Relaxed structures from a DFT study of interstitial N in HfO2 (Pca21)

They can include metastable forms and reference structures, such as a clean host or a free molecule. Learned potentials proposed many of the starting structures, and made any amorphous part.

A periodic cell (Hf32NO64, charge +2, atomic moments summing to 0.8 μB), relaxed in r2SCAN:
97
Lattice="10.4923 0 0 5.2462 -10.0601 0 5.2462 0 -10.1175" pbc="T T T"
Hf 10.683 -8.849 -10.061
Hf 13.299 -6.201 -10.113
Hf 15.946 -3.849 -10.094
Hf 8.019 -1.162 -10.008
O 11.934 -5.196 -8.868
O 17.173 -5.212 -8.851
O 9.285 -4.804 -8.889
O 14.553 -4.842 -8.858
O 11.929 -0.181 -8.891
O 14.566 -9.855 -8.841
O 19.776 -9.862 -8.844
O 6.674 -0.154 -8.694
O 8.608 -7.195 -8.361
O 16.466 -7.883 -8.347
O 11.242 -7.835 -8.327
O 13.837 -7.196 -8.316
O 11.247 -2.851 -8.331
O 5.978 -2.83 -8.297
O 13.841 -2.166 -8.305
O 8.599 -2.14 -8.218
Hf 10.336 -6.14 -7.668
Hf 18.208 -8.857 -7.604
Hf 15.589 -6.208 -7.603
Hf 12.974 -3.866 -7.569
Hf 7.714 -3.839 -7.594
Hf 5.015 -1.191 -7.602
Hf 10.398 -1.142 -7.633
Hf 12.981 -8.792 -7.5
O 9.113 -4.744 -6.357
O 14.397 -9.909 -6.312
O 9.109 -9.819 -6.29
O 6.447 -5.216 -6.335
O 11.738 -5.248 -6.344
O 14.35 -4.878 -6.328
O 11.762 -0.196 -6.324
O 6.661 -0.487 -6.162
O 9.681 -7.018 -5.945
O 7.171 -7.859 -5.802
O 12.274 -7.92 -5.755
O 14.994 -7.277 -5.829
O 4.562 -2.178 -5.796
O 9.989 -2.234 -5.817
O 7.243 -2.963 -5.674
O 12.483 -2.913 -5.745
Hf 15.951 -8.902 -5.051
Hf 13.301 -6.261 -5.082
Hf 7.988 -6.089 -5.133
Hf 8.379 -1.394 -5.068
Hf 5.407 -3.861 -5.039
Hf 10.738 -3.949 -5.04
Hf 13.305 -1.198 -5.047
N 6.066 -0.123 -5.02
Hf 10.145 -8.463 -4.768
O 6.749 -0.473 -3.913
O 14.576 -9.932 -3.771
O 6.661 -5.252 -3.78
O 11.917 -5.296 -3.786
O 9.28 -4.907 -3.802
O 14.533 -4.885 -3.81
O 11.915 -0.236 -3.757
O 9.215 -9.954 -3.673
O 8.74 -7.386 -3.493
O 6.004 -7.895 -3.255
O 13.864 -7.24 -3.274
O 3.336 -2.242 -3.256
O 5.932 -2.912 -3.194
O 11.218 -2.918 -3.222
O 8.671 -2.24 -3.219
O 11.247 -7.937 -3.145
Hf 7.675 -8.936 -2.479
Hf 13.031 -8.864 -2.478
Hf 5.096 -6.212 -2.529
Hf 10.351 -6.173 -2.47
Hf 7.696 -3.882 -2.525
Hf 12.96 -3.898 -2.52
Hf 10.385 -1.211 -2.467
Hf 4.998 -1.287 -2.412
O 6.473 -0.197 -1.355
O 6.488 -5.237 -1.264
O 11.721 -5.227 -1.251
O 3.864 -4.857 -1.279
O 9.099 -4.861 -1.277
O 9.06 -9.908 -1.201
O 14.35 -9.888 -1.248
O 1.219 -0.187 -1.181
O 9.778 -7.227 -0.757
O 7.177 -2.85 -0.75
O 7.178 -7.871 -0.739
O 12.452 -7.904 -0.722
O 4.554 -7.217 -0.74
O 1.947 -2.855 -0.7
O 9.809 -2.174 -0.674
O 4.523 -2.179 -0.642
Hf 10.674 -8.905 -0.025
Hf 13.306 -6.201 -0.001
Hf 5.463 -3.865 0.001
Hf 8.056 -1.178 -0.014

A periodic cell (Hf32NO64, charge +2, atomic moments summing to 0.8 μB), relaxed in r2SCAN:
97
Lattice="10.4923 0 0 5.2462 -10.0601 0 5.2462 0 -10.1175" pbc="T T T"
Hf 15.89 -8.966 -10.054
Hf 10.678 -8.875 -10.095
Hf 10.69 -3.847 -10.093
Hf 15.904 -3.815 -10.077
Hf 8.054 -1.176 -10.084
Hf 13.304 -1.175 -10.091
Hf 18.65 -6.144 -10.017
O 6.666 -0.172 -8.859
O 14.54 -9.884 -8.817
O 19.77 -9.864 -8.849
O 11.934 -5.217 -8.834
O 17.161 -5.217 -8.801
O 9.321 -4.843 -8.818
O 14.539 -4.84 -8.824
O 11.907 -0.201 -8.849
O 11.191 -7.888 -8.301
O 16.461 -7.892 -8.349
O 8.575 -7.204 -8.267
O 13.81 -7.214 -8.318
O 11.209 -2.867 -8.281
O 5.949 -2.829 -8.304
O 8.578 -2.173 -8.298
O 13.82 -2.18 -8.3
Hf 12.939 -8.887 -7.572
Hf 18.18 -8.909 -7.588
Hf 15.528 -6.234 -7.603
Hf 12.955 -3.866 -7.571
Hf 7.676 -3.82 -7.582
Hf 5.066 -1.162 -7.582
Hf 10.325 -1.206 -7.557
Hf 10.341 -6.222 -7.531
O 6.374 -5.19 -6.353
O 9.064 -9.879 -6.326
O 14.31 -9.899 -6.305
O 11.69 -5.229 -6.266
O 14.296 -4.857 -6.294
O 9.047 -4.824 -6.32
O 6.45 -0.201 -6.334
O 11.697 -0.213 -6.313
O 12.371 -7.881 -5.794
O 17.575 -7.913 -5.839
O 9.702 -7.225 -5.779
O 15.001 -7.229 -5.778
O 7.13 -2.886 -5.769
O 4.517 -2.163 -5.772
O 9.789 -2.213 -5.77
O 12.396 -2.878 -5.738
Hf 7.845 -6.169 -5.296
Hf 10.645 -8.902 -5.102
Hf 15.872 -8.92 -5.059
Hf 8.031 -1.23 -5.073
Hf 13.287 -1.161 -5.056
Hf 13.276 -6.221 -5.032
Hf 5.364 -3.846 -5.026
Hf 10.724 -3.846 -5.021
O 14.51 -9.938 -3.788
O 9.232 -9.813 -3.783
O 6.607 -5.224 -3.832
O 9.105 -5.063 -3.828
O 14.507 -4.856 -3.765
O 6.648 -0.306 -3.807
O 11.861 -0.244 -3.786
O 11.922 -5.252 -3.687
O 8.32 -7.094 -3.382
O 11.252 -8.057 -3.305
O 5.94 -7.926 -3.256
O 8.614 -2.283 -3.282
O 3.342 -2.136 -3.252
O 13.802 -7.237 -3.226
N 9.331 -6.265 -3.217
O 5.919 -2.881 -3.197
O 11.204 -2.91 -3.228
Hf 12.992 -9.015 -2.581
Hf 7.614 -8.996 -2.48
Hf 5.07 -6.222 -2.519
Hf 7.638 -3.858 -2.465
Hf 13.008 -3.811 -2.498
Hf 5.074 -1.157 -2.518
Hf 10.317 -1.228 -2.514
Hf 11.043 -6.531 -2.071
O 14.327 -9.873 -1.252
O 6.488 -5.243 -1.259
O 1.205 -0.177 -1.273
O 6.483 -0.161 -1.256
O 9.075 -9.874 -1.247
O 3.925 -4.809 -1.24
O 9.147 -4.779 -1.221
O 11.937 -5.081 -1.094
O 12.315 -7.726 -0.883
O 7.165 -7.869 -0.751
O 9.778 -7.256 -0.658
O 4.531 -7.21 -0.701
O 7.168 -2.851 -0.706
O 1.91 -2.774 -0.74
O 4.568 -2.151 -0.695
O 9.796 -2.138 -0.696
Hf 8.061 -6.17 -0.006

A periodic cell (Hf32NO64, charge -1), relaxed in r2SCAN:
97
Lattice="10.4923 0 0 5.2462 -10.0601 0 5.2462 0 -10.1175" pbc="T T T"
Hf 15.918 -3.85 -10.116
O 12.913 -8.482 -9.954
Hf 13.316 -6.263 -10.042
O 14.566 -9.918 -8.865
O 19.755 -9.854 -8.887
O 11.906 -5.227 -8.865
O 17.159 -5.217 -8.86
O 9.283 -4.832 -8.868
O 11.906 -0.189 -8.89
O 14.546 -4.811 -8.845
O 6.584 -0.322 -8.825
O 11.132 -7.902 -8.253
O 16.426 -7.89 -8.317
O 8.554 -7.173 -8.3
O 5.934 -2.896 -8.284
O 11.208 -2.866 -8.313
O 8.584 -2.179 -8.325
O 13.818 -2.164 -8.315
O 13.826 -7.078 -8.108
Hf 12.923 -8.864 -7.66
Hf 18.195 -8.887 -7.627
Hf 10.314 -6.175 -7.592
Hf 15.6 -6.18 -7.568
Hf 12.959 -3.867 -7.602
Hf 7.7 -3.838 -7.602
Hf 5.071 -1.171 -7.607
Hf 10.33 -1.186 -7.601
O 9.086 -9.868 -6.366
O 14.325 -9.85 -6.366
O 11.715 -0.184 -6.371
O 6.479 -5.205 -6.314
O 11.713 -5.21 -6.333
O 9.092 -4.822 -6.33
O 14.345 -4.807 -6.309
O 6.465 -0.162 -6.342
O 7.184 -7.891 -5.805
O 12.433 -7.881 -5.788
O 9.804 -7.182 -5.795
O 12.417 -2.856 -5.797
O 7.176 -2.838 -5.788
O 4.56 -2.164 -5.775
O 9.802 -2.156 -5.777
O 15.079 -7.162 -5.738
Hf 10.689 -8.862 -5.085
Hf 15.908 -8.884 -5.106
Hf 8.055 -6.202 -5.069
Hf 13.311 -6.2 -5.07
Hf 10.678 -3.853 -5.059
Hf 8.05 -1.151 -5.082
Hf 13.307 -1.181 -5.102
Hf 5.435 -3.852 -5.05
O 9.304 -9.891 -3.867
O 11.894 -0.212 -3.861
O 14.539 -9.863 -3.826
O 6.693 -5.216 -3.794
O 11.928 -5.21 -3.805
O 9.303 -4.837 -3.795
O 14.559 -4.843 -3.783
O 6.676 -0.177 -3.816
O 5.967 -7.879 -3.325
O 11.211 -7.886 -3.257
O 8.625 -7.227 -3.326
O 13.825 -7.197 -3.254
O 5.966 -2.854 -3.257
O 11.203 -2.86 -3.252
O 3.333 -2.167 -3.272
O 8.578 -2.166 -3.26
Hf 7.708 -8.912 -2.66
Hf 5.089 -1.161 -2.56
Hf 12.962 -8.881 -2.536
Hf 5.087 -6.215 -2.514
Hf 10.32 -6.204 -2.526
Hf 7.706 -3.862 -2.507
Hf 12.955 -3.844 -2.524
Hf 10.321 -1.17 -2.55
O 9.125 -9.867 -1.359
O 14.351 -9.878 -1.299
O 6.411 -5.152 -1.285
O 11.7 -5.205 -1.275
O 9.065 -4.868 -1.256
O 3.815 -4.842 -1.268
O 1.25 -0.204 -1.313
O 6.478 -0.193 -1.293
N 7.064 -7.744 -0.973
O 12.403 -7.899 -0.727
O 4.489 -7.213 -0.724
O 9.827 -7.185 -0.706
O 1.93 -2.84 -0.711
O 7.17 -2.839 -0.715
O 4.538 -2.156 -0.748
O 9.794 -2.176 -0.739
Hf 5.496 -8.878 0
Hf 10.659 -8.9 -0.026
Hf 13.284 -6.21 -0.007
Hf 5.41 -3.836 -0.012
Hf 8.058 -1.152 -0.018
Hf 2.796 -1.105 -0.029

A periodic cell (Hf32NO64, charge +3), relaxed in HSE06:
97
Lattice="10.4923 0 0 5.2462 -10.0601 0 5.2462 0 -10.1175" pbc="T T T"
Hf 15.992 -9.044 -10.055
Hf 18.54 -6.235 -10.112
Hf 10.581 -3.822 -10.087
Hf 8.062 -1.172 -10.104
Hf 13.296 -1.228 -10.112
Hf 10.563 -8.94 -10.025
N 14.047 -7.903 -9.964
O 17.162 -5.233 -8.859
O 9.27 -4.886 -8.851
O 14.503 -4.81 -8.853
O 14.531 -9.984 -8.777
O 19.744 -9.903 -8.831
O 11.866 -5.174 -8.808
O 6.633 -0.232 -8.844
O 11.904 -0.21 -8.842
O 13.775 -7.326 -8.718
O 11.221 -7.914 -8.298
O 16.409 -7.911 -8.299
O 8.583 -7.25 -8.323
O 5.946 -2.9 -8.279
O 11.175 -2.859 -8.292
O 8.575 -2.235 -8.344
O 13.8 -2.168 -8.274
Hf 10.304 -6.234 -7.56
Hf 15.65 -6.165 -7.588
Hf 7.714 -3.872 -7.568
Hf 5.05 -1.225 -7.568
Hf 12.884 -9.026 -7.513
Hf 18.174 -8.894 -7.544
Hf 12.917 -3.815 -7.522
Hf 10.304 -1.218 -7.522
O 14.331 -4.878 -6.352
O 9.077 -9.88 -6.317
O 14.294 -9.909 -6.268
O 6.452 -5.249 -6.326
O 11.702 -5.233 -6.311
O 9.073 -4.873 -6.323
O 6.448 -0.218 -6.316
O 11.678 -0.186 -6.303
O 14.96 -7.258 -5.921
O 12.379 -7.891 -5.826
O 9.763 -7.209 -5.756
O 12.379 -2.858 -5.761
O 4.512 -2.191 -5.776
O 9.747 -2.201 -5.755
O 7.138 -7.898 -5.748
O 7.156 -2.888 -5.749
Hf 10.652 -8.881 -5.051
Hf 13.276 -6.215 -5.077
Hf 5.399 -3.866 -5.061
Hf 10.644 -3.864 -5.057
Hf 13.271 -1.176 -5.061
Hf 15.873 -8.886 -5.047
Hf 8.026 -6.217 -5.035
Hf 8.026 -1.202 -5.006
O 9.246 -9.857 -3.812
O 14.528 -9.872 -3.759
O 6.623 -5.223 -3.806
O 11.875 -5.234 -3.801
O 9.249 -4.829 -3.821
O 14.488 -4.844 -3.815
O 6.631 -0.174 -3.79
O 11.888 -0.208 -3.791
O 13.841 -7.232 -3.292
O 5.949 -2.848 -3.261
O 3.324 -2.163 -3.251
O 6 -7.881 -3.22
O 11.188 -7.88 -3.23
O 8.602 -7.176 -3.184
O 11.177 -2.871 -3.229
O 8.575 -2.134 -3.19
Hf 7.745 -8.934 -2.621
Hf 5.046 -6.209 -2.555
Hf 10.361 -6.136 -2.617
Hf 7.671 -3.815 -2.593
Hf 5.065 -1.164 -2.55
Hf 12.946 -8.903 -2.519
Hf 12.937 -3.85 -2.541
Hf 10.348 -1.149 -2.493
O 9.129 -9.865 -1.289
O 11.696 -5.256 -1.258
O 6.419 -5.189 -1.298
O 3.815 -4.862 -1.269
O 9.153 -4.722 -1.339
O 6.502 -0.28 -1.258
O 14.322 -9.87 -1.235
O 1.246 -0.025 -1.244
O 12.373 -7.92 -0.715
O 4.631 -7.219 -0.719
O 1.924 -2.837 -0.741
O 4.547 -2.157 -0.737
O 9.843 -2.111 -0.656
O 7.614 -7.771 -0.577
O 7.214 -2.98 -0.646
O 9.746 -7.059 -0.458
Hf 7.948 -5.713 -0.057
Hf 10.72 -3.821 0

A periodic cell (Hf32NO64, charge +2, net moment 1 μB), relaxed in HSE06:
97
Lattice="10.4923 0 0 5.2462 -10.0601 0 5.2462 0 -10.1175" pbc="T T T"
Hf 10.661 -3.873 -10.106
Hf 8.046 -1.173 -10.116
O 19.725 -9.932 -8.938
O 11.854 -0.273 -8.866
O 6.618 -0.021 -8.899
O 14.541 -9.875 -8.846
O 11.89 -5.277 -8.792
O 17.161 -5.265 -8.849
O 9.216 -4.879 -8.842
O 14.527 -4.856 -8.848
N 10.237 -7.839 -8.63
O 16.564 -7.874 -8.328
O 8.986 -7.406 -8.291
O 13.787 -7.231 -8.293
O 5.95 -2.84 -8.34
O 13.812 -2.162 -8.307
O 8.55 -2.136 -8.28
O 11.158 -2.963 -8.24
Hf 18.117 -9.045 -7.571
O 11.016 -7.909 -7.598
Hf 15.581 -6.206 -7.581
Hf 7.647 -3.832 -7.6
Hf 13.004 -3.837 -7.565
Hf 5.09 -1.151 -7.611
Hf 10.321 -1.228 -7.586
Hf 13.057 -8.952 -7.534
Hf 10.358 -5.854 -7.371
O 9.138 -9.832 -6.358
O 6.508 -0.205 -6.35
O 14.385 -9.889 -6.33
O 6.478 -5.216 -6.328
O 14.369 -4.84 -6.319
O 9.085 -4.726 -6.288
O 11.739 -0.204 -6.346
O 11.784 -5.129 -6.227
O 7.211 -7.893 -5.819
O 15.072 -7.2 -5.788
O 7.162 -2.858 -5.788
O 12.44 -2.825 -5.753
O 4.564 -2.152 -5.808
O 12.499 -7.927 -5.685
O 9.819 -2.126 -5.722
O 9.825 -7.023 -5.602
Hf 10.692 -8.832 -5.08
Hf 5.429 -3.838 -5.051
Hf 8.026 -1.174 -5.057
Hf 13.339 -1.162 -5.052
Hf 15.932 -8.885 -5.049
Hf 8.023 -6.2 -5.006
Hf 13.327 -6.196 -5.018
Hf 10.693 -3.78 -4.957
O 14.516 -9.859 -3.832
O 9.293 -9.838 -3.809
O 6.65 -5.206 -3.777
O 11.92 -5.209 -3.757
O 9.272 -4.813 -3.768
O 14.541 -4.827 -3.786
O 6.642 -0.176 -3.814
O 11.911 -0.188 -3.837
O 13.834 -7.182 -3.256
O 3.351 -2.151 -3.252
O 8.574 -2.18 -3.258
O 5.964 -7.914 -3.246
O 11.188 -7.895 -3.226
O 8.541 -7.171 -3.193
O 11.232 -2.866 -3.199
O 5.967 -2.85 -3.239
Hf 12.932 -8.865 -2.568
Hf 10.306 -1.188 -2.595
Hf 7.733 -8.905 -2.544
Hf 5.095 -6.21 -2.538
Hf 10.317 -6.197 -2.538
Hf 7.703 -3.867 -2.513
Hf 12.988 -3.841 -2.519
Hf 5.094 -1.16 -2.534
O 14.322 -9.925 -1.356
O 9.1 -9.873 -1.262
O 11.733 -5.237 -1.265
O 3.865 -4.839 -1.265
O 9.101 -4.848 -1.255
O 1.263 -0.286 -1.347
O 6.483 -0.194 -1.276
O 6.467 -5.247 -1.236
O 4.459 -7.249 -0.838
O 7.108 -7.92 -0.693
O 12.422 -7.906 -0.709
O 9.781 -7.21 -0.704
O 1.948 -2.897 -0.68
O 7.154 -2.908 -0.681
O 4.548 -2.171 -0.696
O 9.788 -2.179 -0.745
Hf 5.35 -9.011 -0.27
Hf 13.256 -6.16 -0.103
Hf 10.674 -8.898 -0.017
Hf 8.043 -6.225 -0.004
Hf 10.657 -3.86 -0.016
Hf 8.031 -1.21 -0.034

A periodic cell (Hf32NO64, charge +1), relaxed in HSE06:
97
Lattice="10.4923 0 0 5.2462 -10.0601 0 5.2462 0 -10.1175" pbc="T T T"
Hf 10.664 -3.869 -10.095
Hf 8.044 -1.166 -10.111
O 19.747 -9.923 -8.924
O 11.874 -0.253 -8.862
O 6.628 -0.044 -8.89
O 14.537 -9.869 -8.842
O 17.176 -5.263 -8.847
O 11.933 -5.219 -8.798
O 9.24 -4.864 -8.849
O 14.547 -4.86 -8.849
N 10.313 -7.594 -8.702
O 16.542 -7.878 -8.322
O 8.882 -7.41 -8.347
O 13.768 -7.223 -8.289
O 11.176 -2.917 -8.257
O 5.961 -2.84 -8.333
O 13.827 -2.167 -8.312
O 8.555 -2.141 -8.284
Hf 18.154 -9.018 -7.582
O 10.994 -7.987 -7.55
Hf 15.585 -6.209 -7.584
Hf 7.678 -3.848 -7.596
Hf 13.002 -3.836 -7.565
Hf 10.323 -1.208 -7.583
Hf 5.098 -1.146 -7.609
Hf 13.015 -8.936 -7.528
Hf 10.38 -5.964 -7.408
O 9.122 -9.856 -6.344
O 14.371 -9.883 -6.327
O 6.478 -5.222 -6.331
O 9.087 -4.772 -6.304
O 14.376 -4.837 -6.325
O 6.514 -0.241 -6.329
O 11.736 -0.204 -6.34
O 11.794 -5.158 -6.246
O 7.216 -7.893 -5.818
O 15.072 -7.203 -5.795
O 7.177 -2.874 -5.775
O 12.436 -2.835 -5.753
O 4.562 -2.161 -5.803
O 12.509 -7.949 -5.658
O 9.813 -2.147 -5.737
O 9.825 -7.039 -5.564
Hf 15.935 -8.888 -5.057
Hf 10.688 -8.84 -5.093
Hf 5.433 -3.842 -5.06
Hf 8.034 -1.177 -5.05
Hf 8.031 -6.2 -5.014
Hf 13.326 -6.197 -5.036
Hf 10.688 -3.812 -4.99
Hf 13.33 -1.168 -5.048
O 14.53 -9.866 -3.82
O 9.292 -9.84 -3.805
O 6.65 -5.205 -3.782
O 11.916 -5.217 -3.764
O 9.273 -4.81 -3.77
O 14.534 -4.824 -3.794
O 6.649 -0.178 -3.802
O 11.914 -0.188 -3.824
O 5.968 -7.901 -3.266
O 13.829 -7.185 -3.278
O 11.182 -7.901 -3.219
O 8.533 -7.164 -3.175
O 11.223 -2.869 -3.22
O 5.961 -2.847 -3.243
O 3.345 -2.154 -3.246
O 8.572 -2.179 -3.247
Hf 12.934 -8.86 -2.561
Hf 5.085 -6.207 -2.551
Hf 10.314 -1.193 -2.58
Hf 7.718 -8.896 -2.532
Hf 10.314 -6.203 -2.533
Hf 7.699 -3.865 -2.514
Hf 12.973 -3.846 -2.521
Hf 5.091 -1.158 -2.531
O 9.092 -9.867 -1.259
O 14.314 -9.927 -1.337
O 11.731 -5.239 -1.258
O 3.857 -4.843 -1.268
O 9.091 -4.845 -1.252
O 1.249 -0.267 -1.326
O 6.473 -0.193 -1.268
O 6.454 -5.247 -1.237
O 4.43 -7.279 -0.901
O 7.1 -7.912 -0.689
O 12.407 -7.899 -0.716
O 9.776 -7.208 -0.697
O 1.946 -2.886 -0.691
O 7.158 -2.897 -0.694
O 4.548 -2.169 -0.697
O 9.794 -2.185 -0.739
Hf 5.325 -8.985 -0.219
Hf 13.285 -6.177 -0.075
Hf 10.673 -8.894 -0.008
Hf 8.032 -6.219 -0.001
Hf 10.667 -3.863 -0.007
Hf 8.036 -1.208 -0.023

A periodic cell (Hf32NO64, net moment 1 μB), relaxed in HSE06:
97
Lattice="10.4923 0 0 5.2462 -10.0601 0 5.2462 0 -10.1175" pbc="T T T"
N 12.395 -7.936 -10.107
Hf 18.547 -6.221 -10.108
Hf 10.642 -3.856 -10.1
Hf 15.949 -3.85 -10.116
Hf 13.249 -1.212 -10.097
Hf 10.529 -8.995 -10.042
Hf 13.374 -6.089 -9.999
O 14.482 -9.849 -8.876
O 6.591 -0.273 -8.852
O 11.864 -0.205 -8.864
O 19.701 -9.932 -8.817
O 11.893 -5.221 -8.813
O 17.169 -5.232 -8.849
O 9.279 -4.859 -8.842
O 14.558 -4.81 -8.821
O 16.431 -7.917 -8.284
O 8.563 -7.225 -8.311
O 5.957 -2.901 -8.28
O 11.195 -2.865 -8.292
O 8.569 -2.175 -8.333
O 13.805 -2.194 -8.273
O 11.07 -8.021 -8.098
O 13.824 -7.117 -8.12
Hf 12.911 -8.872 -7.599
Hf 18.175 -8.912 -7.575
Hf 10.32 -6.227 -7.56
Hf 7.714 -3.864 -7.579
Hf 5.082 -1.217 -7.565
Hf 10.298 -1.18 -7.599
Hf 15.6 -6.215 -7.543
Hf 12.936 -3.87 -7.54
O 11.71 -0.225 -6.351
O 9.092 -9.899 -6.326
O 14.32 -9.88 -6.343
O 6.487 -5.235 -6.302
O 11.711 -5.25 -6.294
O 9.094 -4.861 -6.316
O 14.347 -4.841 -6.292
O 6.478 -0.221 -6.318
O 7.181 -7.936 -5.774
O 9.798 -7.203 -5.765
O 7.176 -2.881 -5.764
O 12.405 -2.904 -5.752
O 4.554 -2.208 -5.768
O 9.79 -2.189 -5.785
O 12.449 -7.933 -5.719
O 15.076 -7.189 -5.724
Hf 10.684 -8.892 -5.079
Hf 15.891 -8.919 -5.085
Hf 8.045 -1.188 -5.056
Hf 13.301 -1.227 -5.093
Hf 8.059 -6.237 -5.05
Hf 13.31 -6.228 -5.037
Hf 5.433 -3.891 -5.036
Hf 10.652 -3.882 -5.034
O 11.879 -0.282 -3.853
O 9.296 -9.93 -3.842
O 14.526 -9.892 -3.791
O 6.676 -5.256 -3.767
O 11.911 -5.245 -3.778
O 9.277 -4.876 -3.781
O 14.55 -4.872 -3.767
O 6.656 -0.213 -3.795
O 5.966 -7.933 -3.327
O 8.653 -7.281 -3.34
O 3.33 -2.19 -3.253
O 11.205 -7.92 -3.225
O 13.839 -7.215 -3.208
O 5.961 -2.879 -3.242
O 11.187 -2.898 -3.222
O 8.583 -2.189 -3.234
Hf 7.734 -8.995 -2.725
Hf 12.942 -8.905 -2.532
Hf 5.124 -6.252 -2.512
Hf 10.329 -6.227 -2.507
Hf 7.701 -3.88 -2.511
Hf 12.96 -3.884 -2.523
Hf 5.088 -1.2 -2.531
Hf 10.319 -1.199 -2.518
O 14.293 -9.916 -1.254
O 9.061 -9.843 -1.308
O 11.737 -5.231 -1.255
O 9.139 -4.796 -1.267
O 6.446 -0.203 -1.267
O 1.211 -0.081 -1.301
O 7.374 -7.557 -1.248
O 6.446 -5.17 -1.238
O 3.845 -4.866 -1.249
O 12.44 -7.92 -0.703
O 4.611 -7.241 -0.693
O 7.165 -2.874 -0.706
O 1.918 -2.834 -0.738
O 4.537 -2.159 -0.719
O 9.811 -2.145 -0.675
O 9.848 -7.154 -0.632
Hf 10.668 -8.887 -0.001
Hf 2.781 -1.141 -0.018

A periodic cell (Hf32NO64, charge -1), relaxed in HSE06:
97
Lattice="10.4923 0 0 5.2462 -10.0601 0 5.2462 0 -10.1175" pbc="T T T"
Hf 13.278 -6.198 -10.096
Hf 18.521 -6.217 -10.113
Hf 10.663 -3.854 -10.115
Hf 15.895 -3.843 -10.102
O 14.5 -9.867 -8.88
O 19.73 -9.856 -8.902
O 17.161 -5.22 -8.856
O 9.276 -4.853 -8.863
O 14.563 -4.904 -8.87
O 6.626 -0.185 -8.887
O 11.853 -0.196 -8.946
O 11.911 -5.194 -8.843
N 13.922 -2.312 -8.557
O 11.19 -7.887 -8.327
O 16.444 -7.906 -8.336
O 8.561 -7.217 -8.299
O 13.813 -7.218 -8.303
O 11.156 -2.88 -8.291
O 6.004 -2.848 -8.313
O 8.581 -2.159 -8.315
Hf 18.187 -8.955 -7.618
Hf 12.927 -8.908 -7.607
Hf 10.313 -6.21 -7.589
Hf 15.575 -6.223 -7.602
Hf 7.701 -3.851 -7.596
Hf 4.999 -1.184 -7.59
Hf 10.327 -1.161 -7.614
Hf 12.918 -3.798 -7.516
O 13.32 -1.578 -7.429
O 14.33 -9.869 -6.358
O 6.481 -0.208 -6.356
O 9.159 -9.738 -6.298
O 11.691 -5.251 -6.315
O 6.462 -5.231 -6.338
O 9.078 -4.843 -6.33
O 14.332 -4.832 -6.334
O 11.67 -0.145 -6.333
O 7.155 -7.887 -5.796
O 12.415 -7.901 -5.786
O 9.807 -7.16 -5.755
O 15.025 -7.189 -5.784
O 7.187 -2.893 -5.77
O 9.807 -2.166 -5.788
O 4.609 -2.153 -5.725
O 12.408 -2.987 -5.581
Hf 10.668 -8.887 -5.076
Hf 15.899 -8.874 -5.071
Hf 8.038 -6.225 -5.073
Hf 13.272 -6.195 -5.073
Hf 5.423 -3.883 -5.064
Hf 8.035 -1.175 -5.097
Hf 13.305 -1.195 -5.134
Hf 10.629 -3.879 -5.04
O 9.266 -9.895 -3.814
O 14.507 -9.874 -3.839
O 11.879 -5.255 -3.78
O 6.641 -5.24 -3.801
O 9.252 -4.854 -3.785
O 14.511 -4.848 -3.803
O 6.645 -0.195 -3.835
O 11.899 -0.213 -3.835
O 8.562 -7.218 -3.259
O 13.814 -7.2 -3.267
O 5.933 -2.883 -3.265
O 3.303 -2.174 -3.26
O 8.553 -2.164 -3.274
O 5.935 -7.907 -3.247
O 11.177 -7.898 -3.243
O 11.149 -2.903 -3.208
Hf 7.69 -8.909 -2.554
Hf 12.926 -8.88 -2.574
Hf 5.05 -1.198 -2.559
Hf 10.324 -1.175 -2.578
Hf 5.062 -6.206 -2.531
Hf 10.304 -6.207 -2.521
Hf 7.684 -3.858 -2.541
Hf 12.921 -3.859 -2.542
O 9.07 -9.882 -1.286
O 14.343 -9.848 -1.328
O 6.444 -5.225 -1.264
O 11.68 -5.219 -1.253
O 3.818 -4.847 -1.274
O 9.053 -4.842 -1.264
O 1.207 -0.2 -1.295
O 6.441 -0.172 -1.335
O 7.114 -2.836 -0.796
O 9.771 -2.177 -0.796
O 7.163 -7.899 -0.731
O 12.407 -7.898 -0.743
O 4.537 -7.195 -0.723
O 9.773 -7.2 -0.727
O 1.915 -2.868 -0.724
O 4.529 -2.17 -0.73
Hf 8.031 -1.15 -0.125
Hf 5.417 -8.889 -0.021
Hf 10.648 -8.896 -0.031
Hf 2.776 -1.181 -0.008
